Relaxed structures: GaSeF

Sheets with different numbers of (010) layers were taken from layered GaSeF, stacked as in the bulk. Indices refer to the conventional cell of the ordered crystal (Pnnm). Each sheet stands free in vacuum, and its atoms and in-plane lattice relaxed.

GaSeF (Pnnm), relaxed in rev-vdW-DF2 (Quantum ESPRESSO):
{"group": "Pnnm", "cell": {"a": 5.192, "b": 11.852, "c": 3.817}, "sites": [["F", "4g", 0.2174, 0.9261, 0], ["Ga", "4g", 0.0405, 0.1758, 0], ["Se", "4g", 0.1789, 0.6409, 0]]}

GaSeF (Pnnm), relaxed in r2SCAN+D3(BJ) (VASP):
{"group": "Pnnm", "cell": {"a": 5.168, "b": 11.694, "c": 3.8}, "sites": [["F", "4g", 0.2118, 0.9289, 0], ["Ga", "4g", 0.0464, 0.1737, 0], ["Se", "4g", 0.1741, 0.6421, 0]]}

A sheet of GaSeF (Pnnm), 1 layer, relaxed in HSE06+D3 (VASP):
6
Lattice="3.7915 0 0 0 5.2202 0 0 0 17.1744" pbc="T T F"
F 0 1.074 6.492
Se 1.896 3.57 7.307
Ga 0 5.027 7.725
Ga 1.896 2.417 9.45
Se 0 0.96 9.868
F 1.896 3.684 10.683

A sheet of GaSeF (Pnnm), 1 layer, relaxed in rev-vdW-DF2 (Quantum ESPRESSO):
6
Lattice="3.804 0 0 0 5.1597 0 0 0 17.1744" pbc="T T F"
F 0 1.104 6.512
Se 1.902 3.499 7.27
Ga 0 4.956 7.731
Ga 1.902 2.376 9.444
Se 0 0.919 9.905
F 1.902 3.684 10.662

A sheet of GaSeF (Pnnm), 1 layer, relaxed in r2SCAN+D3(BJ) (VASP):
6
Lattice="3.7806 0 0 0 5.1415 0 0 0 17.1744" pbc="T T F"
F 0 1.098 6.531
Se 1.89 3.492 7.278
Ga 0 4.936 7.744
Ga 1.89 2.365 9.431
Se 0 0.921 9.896
F 1.89 3.668 10.643

A sheet of GaSeF (Pnnm), 2 layers, relaxed in HSE06+D3 (VASP):
12
Lattice="3.7935 0 0 0 5.2344 0 0 0 23.0915" pbc="T T F"
F 0 1.054 6.405
Se 1.897 3.57 7.254
Ga 0 5.034 7.649
Ga 1.897 2.406 9.396
Se 0 0.956 9.791
F 1.897 3.709 10.608
F 1.897 1.525 12.484
Se 0 4.278 13.301
Ga 1.897 2.828 13.696
Ga 0 0.2 15.442
Se 1.897 1.664 15.837
F 0 4.18 16.687

A sheet of GaSeF (Pnnm), 2 layers, relaxed in rev-vdW-DF2 (Quantum ESPRESSO):
12
Lattice="3.8097 0 0 0 5.1719 0 0 0 23.0915" pbc="T T F"
F 0 1.103 6.464
Se 1.905 3.513 7.258
Ga 0 4.979 7.694
Ga 1.905 2.378 9.432
Se 0 0.928 9.87
F 1.905 3.717 10.639
F 1.905 1.454 12.453
Se 0 4.244 13.221
Ga 1.905 2.793 13.66
Ga 0 0.193 15.397
Se 1.905 1.659 15.833
F 0 4.069 16.627

A sheet of GaSeF (Pnnm), 2 layers, relaxed in r2SCAN+D3(BJ) (VASP):
12
Lattice="3.7888 0 0 0 5.1501 0 0 0 23.0915" pbc="T T F"
F 0 1.09 6.498
Se 1.894 3.501 7.305
Ga 0 4.956 7.728
Ga 1.894 2.363 9.458
Se 0 0.926 9.882
F 1.894 3.687 10.667
F 1.894 1.463 12.424
Se 0 4.224 13.21
Ga 1.894 2.787 13.633
Ga 0 0.194 15.363
Se 1.894 1.649 15.787
F 0 4.06 16.593
